Relaxed structures: TeO3

Films of TeO3 with (11-20) faces were cut to different thicknesses. Each has the bulk's composition, and bare surfaces. The in-plane lattice was held at the bulk's, and all atoms relaxed.

TeO3 (R-3c), relaxed in PBE (VASP):
{"group": "R-3c", "cell": {"a": 5.05, "c": 13.229}, "sites": [["O", "18e", 0, 0.3645, 0.75], ["Te", "6b", 0, 0, 0]]}

The (11-20) surface of TeO3 (R-3c), 5.1 Å film, relaxed in PBE (VASP):
16
Lattice="7.3109 0 0 -0.3341 5.2758 0 0 0 17.3659" pbc="T T F"
O 2.926 1.633 6.007
O 0.395 3.643 6.007
O 5.316 2.638 6.846
Te 3.455 2.474 7.505
Te -0.134 2.802 7.505
O 6.792 0.985 8.174
O 3.84 4.291 8.174
O 1.661 2.638 8.33
O 1.828 0 9.035
O 4.007 1.653 9.192
O 6.625 3.623 9.192
Te 0.033 0.164 9.861
Te 3.288 5.112 9.861
O 5.483 0 10.52
O 0.562 1.005 11.359
O 2.759 4.271 11.359

The (11-20) surface of TeO3 (R-3c), 7.6 Å film, relaxed in PBE (VASP):
24
Lattice="7.3109 0 0 -0.3341 5.2758 0 0 0 19.8909" pbc="T T F"
O 2.919 1.838 5.941
O 0.402 3.438 5.941
O 5.316 2.638 6.838
Te 3.452 2.6 7.481
Te -0.13 2.676 7.481
O 6.842 0.878 8.224
O 3.79 4.398 8.224
O 1.661 2.638 8.332
O 4.08 1.661 9.061
O 6.552 3.614 9.061
O 1.828 0 9.287
Te 0 0 9.945
Te 3.655 0 9.945
O 5.483 0 10.604
O 0.425 1.661 10.83
O 2.897 3.614 10.83
O 5.316 2.638 11.559
O 3.186 0.878 11.667
O 0.135 4.398 11.667
Te 7.107 2.6 12.41
Te 3.525 2.676 12.41
O 1.661 2.638 13.053
O 6.574 1.838 13.95
O 4.058 3.438 13.95

The (11-20) surface of TeO3 (R-3c), 10.1 Å film, relaxed in PBE (VASP):
32
Lattice="7.3109 0 0 -0.3341 5.2758 0 0 0 22.416" pbc="T T F"
O 2.914 1.757 5.958
O 0.407 3.519 5.958
O 5.316 2.638 6.82
Te 3.455 2.544 7.481
Te -0.133 2.731 7.481
O 6.837 0.933 8.235
O 3.795 4.343 8.235
O 1.661 2.638 8.324
O 4.096 1.598 9.043
O 6.536 3.678 9.043
O 1.828 0 9.277
Te 0.001 0.063 9.943
Te 3.32 5.213 9.943
O 5.483 0 10.619
O 0.374 1.744 10.843
O 2.947 3.532 10.843
O 3.114 0.894 11.573
O 0.207 4.382 11.573
O 5.316 2.638 11.797
Te 3.488 2.575 12.473
Te -0.166 2.701 12.473
O 1.661 2.638 13.139
O 6.703 1.04 13.373
O 3.929 4.236 13.373
O 1.828 0 14.092
O 3.963 1.705 14.181
O 6.67 3.571 14.181
Te 0.034 0.094 14.935
Te 3.288 5.182 14.935
O 5.483 0 15.596
O 0.574 0.881 16.458
O 2.747 4.395 16.458

The (11-20) surface of TeO3 (R-3c), 12.6 Å film, relaxed in PBE (VASP):
40
Lattice="7.3109 0 0 -0.3341 5.2758 0 0 0 24.941" pbc="T T F"
O 2.913 1.8 5.948
O 0.408 3.476 5.948
O 5.316 2.638 6.82
Te 3.454 2.575 7.478
Te -0.132 2.701 7.478
O 6.839 0.905 8.236
O 3.793 4.37 8.236
O 1.661 2.638 8.329
O 4.102 1.629 9.039
O 6.531 3.647 9.039
O 1.828 0 9.271
Te 0.003 0.02 9.944
Te 3.318 5.256 9.944
O 5.483 0 10.617
O 0.372 1.702 10.846
O 2.949 3.574 10.846
O 3.1 0.953 11.557
O 0.221 4.323 11.557
O 5.316 2.638 11.795
Te -0.167 2.638 12.47
Te 3.488 2.638 12.47
O 1.661 2.638 13.146
O 6.756 0.953 13.384
O 3.877 4.323 13.384
O 4.027 1.702 14.095
O 6.605 3.574 14.095
O 1.828 0 14.324
Te 3.658 0.02 14.997
Te 6.974 5.256 14.997
O 5.483 0 15.67
O 0.446 1.629 15.902
O 2.875 3.647 15.902
O 5.316 2.638 16.612
O 3.183 0.905 16.705
O 0.138 4.37 16.705
Te 7.109 2.575 17.463
Te 3.523 2.701 17.463
O 1.661 2.638 18.121
O 6.568 1.8 18.993
O 4.064 3.476 18.993
